Computed properties of Zr4PdAg (P4/mmm)

This crystal was derived from Zr4PdCu (P4/mmm) by replacing Cu by Ag.

r2SCAN: meta-GGA DFT, gave the structure
HSE06: hybrid DFT, relaxed for itself

Computing times, on virtual CPUs of a shared AMD EPYC server
Method | k-points | One run
r2SCAN | 12×12×4 | 59 s on 1 CPU
r2SCAN+D3(BJ) | 12×12×4 | 41 s on 1 CPU
HSE06 | 10×10×3 | 48 s on 4 CPUs
HISS | 10×10×3 | 55 s on 4 CPUs
One run is the wall time to compute the 6-atom cell from scratch, at fixed geometry with those k-points, plus any analysis of its bands, orbitals and charges, which differs between methods.

The plasma energy is the unscreened one, from the bands' slopes on the Fermi surface, which was sampled on a fine grid of its own, and not on the k-mesh. It is not the plasmon's energy, which is shifted by transitions between bands. Among metals that have been measured, Drude fits to optical data mostly come within 10% of such values for simple and noble metals. They are up to about 40% lower for transition metals and their compounds, and lower still for strongly correlated ones. The mean over directions is a root mean square. The product ρλ of resistivity and mean free path follows from the Fermi surface alone, which was sampled on a fine grid of its own, and not on the k-mesh. It assumes one mean free path λ for all electrons, and gives neither ρ nor λ by itself. The smaller it is, the less resistivity a thin film's or wire's surfaces add. As a guide to real films it is rough: among metals that have been measured, fits to resistivity against thickness match it for some, and are larger for most, at times tenfold. The mean over directions is a harmonic one, and can be far from the value in any one direction: here the values in the basal plane and along c differ by a factor of up to 1.9. HSE06 tends to make a metal's bands too wide and its moments too large, so a GGA is often nearer to measurement.

The crystal is tetragonal (P4/mmm). Its primitive cell in extended XYZ format, in Å:
6
Lattice="3.3024 0 0 0 3.3024 0 0 0 11.374" pbc="T T T"
Ag 1.651 1.651 5.687
Zr 0 0 3.776
Zr 0 0 7.598
Zr 1.651 1.651 1.715
Zr 1.651 1.651 9.659
Pd 0 0 0

At 0 K, the machine-learned potential PET-OMat-S finds no imaginary vibration in a supercell of 24 atoms.

Formation energy (eV/atom): r2SCAN gives −0.309, HSE06 gives −0.341
Volume per atom (Å³): r2SCAN gives 20.67, HSE06 gives 20.70
Drude plasma energy (mean over directions), in eV: r2SCAN gives 3.80
Resistivity times mean free path, ρλ (mean over directions), in 10⁻¹⁶ Ω m²: r2SCAN gives 18.1

It has no band gap in r2SCAN. It has none in HSE06 or HISS either.